Relaxed structures: MnCoSe2

In MnCoSe2, every Mn atom was replaced by Cu, Zn or Cd. Each began in the structure of MnCoSe2, and the atoms and the lattice relaxed within its symmetry.

MnCoSe2 (P-4m2), spin-polarized, relaxed in r2SCAN+rVV10 (our DFT code) (doubtful):
{"group": "P-4m2", "cell": {"a": 4.042, "c": 5.43}, "sites": [["Co", "1a", 0, 0, 0], ["Mn", "1b", 0.5, 0.5, 0], ["Se", "2g", 0, 0.5, 0.2707]]}

CuCoSe2 (P-4m2), spin-polarized, not the ground state, relaxed in r2SCAN+rVV10 (our DFT code) (doubtful):
{"group": "P-4m2", "cell": {"a": 3.775, "c": 5.485}, "sites": [["Co", "1a", 0, 0, 0], ["Cu", "1b", 0.5, 0.5, 0], ["Se", "2g", 0, 0.5, 0.2684]]}

CuCoSe2 (P-4m2), spin-polarized, not the ground state, relaxed in optB88-vdW (SIESTA):
{"group": "P-4m2", "cell": {"a": 3.829, "c": 5.44}, "sites": [["Co", "1a", 0, 0, 0], ["Cu", "1b", 0.5, 0.5, 0], ["Se", "2g", 0, 0.5, 0.2774]]}

ZnCoSe2 (P-4m2), spin-polarized, not the ground state, relaxed in r2SCAN+rVV10 (our DFT code):
{"group": "P-4m2", "cell": {"a": 4.036, "c": 5.368}, "sites": [["Co", "1a", 0, 0, 0], ["Se", "2g", 0, 0.5, 0.268], ["Zn", "1b", 0.5, 0.5, 0]]}

ZnCoSe2 (P-4m2), spin-polarized, not the ground state, relaxed in optB88-vdW (SIESTA):
{"group": "P-4m2", "cell": {"a": 4.011, "c": 5.463}, "sites": [["Co", "1a", 0, 0, 0], ["Se", "2g", 0, 0.5, 0.2769], ["Zn", "1b", 0.5, 0.5, 0]]}

CdCoSe2 (P-4m2), spin-polarized, not the ground state, relaxed in r2SCAN+rVV10 (our DFT code):
{"group": "P-4m2", "cell": {"a": 4.369, "c": 4.924}, "sites": [["Cd", "1b", 0.5, 0.5, 0], ["Co", "1a", 0, 0, 0], ["Se", "2g", 0, 0.5, 0.2876]]}

CdCoSe2 (P-4m2), spin-polarized, not the ground state, relaxed in LDA (CP2K):
{"group": "P-4m2", "cell": {"a": 4.112, "c": 5.113}, "sites": [["Cd", "1b", 0.5, 0.5, 0], ["Co", "1a", 0, 0, 0], ["Se", "2g", 0, 0.5, 0.2956]]}

CdCoSe2 (P-4m2), spin-polarized, not the ground state, relaxed in optB88-vdW (SIESTA):
{"group": "P-4m2", "cell": {"a": 4.359, "c": 5.087}, "sites": [["Cd", "1b", 0.5, 0.5, 0], ["Co", "1a", 0, 0, 0], ["Se", "2g", 0, 0.5, 0.2937]]}

CuCoSe2 (P-4m2), held on the lattice of MnCoSe2, spin-polarized, relaxed in rVV10 (our DFT code):
{"group": "P-4m2", "cell": {"a": 3.768, "c": 5.567}, "sites": [["Co", "1a", 0, 0, 0], ["Cu", "1b", 0.5, 0.5, 0], ["Se", "2g", 0, 0.5, 0.2735]]}

CuCoSe2 (P-4m2), held on the lattice of MnCoSe2, spin-polarized, relaxed in r2SCAN+rVV10 (our DFT code) (doubtful):
{"group": "P-4m2", "cell": {"a": 4.039, "c": 5.433}, "sites": [["Co", "1a", 0, 0, 0], ["Cu", "1b", 0.5, 0.5, 0], ["Se", "2g", 0, 0.5, 0.2504]]}

CuCoSe2 (P-4m2), held on the lattice of MnCoSe2, spin-polarized, relaxed in optB88-vdW (SIESTA):
{"group": "P-4m2", "cell": {"a": 3.782, "c": 5.649}, "sites": [["Co", "1a", 0, 0, 0], ["Cu", "1b", 0.5, 0.5, 0], ["Se", "2g", 0, 0.5, 0.2732]]}
